Relaxed structures: AuSn8Sb

Biaxial strain was applied to AuSn8Sb in the (001) plane. Positive strain is tensile. Indices refer to the conventional cell of the ordered crystal (C222). The atoms and the rest of the lattice relaxed, so that the only stress is the imposed one.

AuSn8Sb (C222), unstable to distortion according to a learned potential, relaxed in r2SCAN:
{"group": "C222", "cell": {"a": 6.518, "b": 12.53, "c": 6.748}, "sites": [["Au", "2c", 0, 0.5, 0.5], ["Sb", "2a", 0, 0, 0], ["Sn", "8l", 0.14, 0.3583, 0.1817], ["Sn", "8l", 0.1755, 0.1366, 0.6439]]}

AuSn8Sb (C222), -0.8% biaxial strain in the (001) plane, relaxed in r2SCAN:
{"group": "C222", "cell": {"a": 6.466, "b": 12.433, "c": 6.816}, "sites": [["Au", "2c", 0, 0.5, 0.5], ["Sb", "2a", 0, 0, 0], ["Sn", "8l", 0.1378, 0.3581, 0.1821], ["Sn", "8l", 0.1731, 0.1365, 0.6447]]}

AuSn8Sb (C222), -0.8% biaxial strain in the (001) plane, relaxed in PBE:
{"group": "C222", "cell": {"a": 6.591, "b": 12.476, "c": 6.848}, "sites": [["Au", "2c", 0, 0.5, 0.5], ["Sb", "2a", 0, 0, 0], ["Sn", "8l", 0.1375, 0.3593, 0.184], ["Sn", "8l", 0.1706, 0.1352, 0.6487]]}

AuSn8Sb (C222), -1.6% biaxial strain in the (001) plane, relaxed in r2SCAN:
{"group": "C222", "cell": {"a": 6.414, "b": 12.332, "c": 6.888}, "sites": [["Au", "2c", 0, 0.5, 0.5], ["Sb", "2a", 0, 0, 0], ["Sn", "8l", 0.1365, 0.3584, 0.1819], ["Sn", "8l", 0.171, 0.1364, 0.645]]}

AuSn8Sb (C222), -1.6% biaxial strain in the (001) plane, relaxed in PBE:
{"group": "C222", "cell": {"a": 6.538, "b": 12.375, "c": 6.926}, "sites": [["Au", "2c", 0, 0.5, 0.5], ["Sb", "2a", 0, 0, 0], ["Sn", "8l", 0.1358, 0.3594, 0.184], ["Sn", "8l", 0.1683, 0.1351, 0.6489]]}

AuSn8Sb (C222), -2.4% biaxial strain in the (001) plane, relaxed in r2SCAN:
{"group": "C222", "cell": {"a": 6.361, "b": 12.232, "c": 6.965}, "sites": [["Au", "2c", 0, 0.5, 0.5], ["Sb", "2a", 0, 0, 0], ["Sn", "8l", 0.1354, 0.3588, 0.1818], ["Sn", "8l", 0.1687, 0.1362, 0.6456]]}

AuSn8Sb (C222), -2.4% biaxial strain in the (001) plane, relaxed in PBE:
{"group": "C222", "cell": {"a": 6.485, "b": 12.275, "c": 7.019}, "sites": [["Au", "2c", 0, 0.5, 0.5], ["Sb", "2a", 0, 0, 0], ["Sn", "8l", 0.1338, 0.3596, 0.1841], ["Sn", "8l", 0.1655, 0.1347, 0.6494]]}

AuSn8Sb (C222), -2.4% biaxial strain in the (001) plane, other dimensions held, relaxed in r2SCAN:
{"group": "C222", "cell": {"a": 6.361, "b": 12.232, "c": 6.746}, "sites": [["Au", "2c", 0, 0.5, 0.5], ["Sb", "2a", 0, 0, 0], ["Sn", "8l", 0.1359, 0.3575, 0.1815], ["Sn", "8l", 0.1693, 0.137, 0.6476]]}

AuSn8Sb (C222), -2.4% biaxial strain in the (001) plane, other dimensions held, relaxed in PBE:
{"group": "C222", "cell": {"a": 6.485, "b": 12.275, "c": 6.778}, "sites": [["Au", "2c", 0, 0.5, 0.5], ["Sb", "2a", 0, 0, 0], ["Sn", "8l", 0.1365, 0.3586, 0.1827], ["Sn", "8l", 0.1676, 0.1359, 0.6504]]}
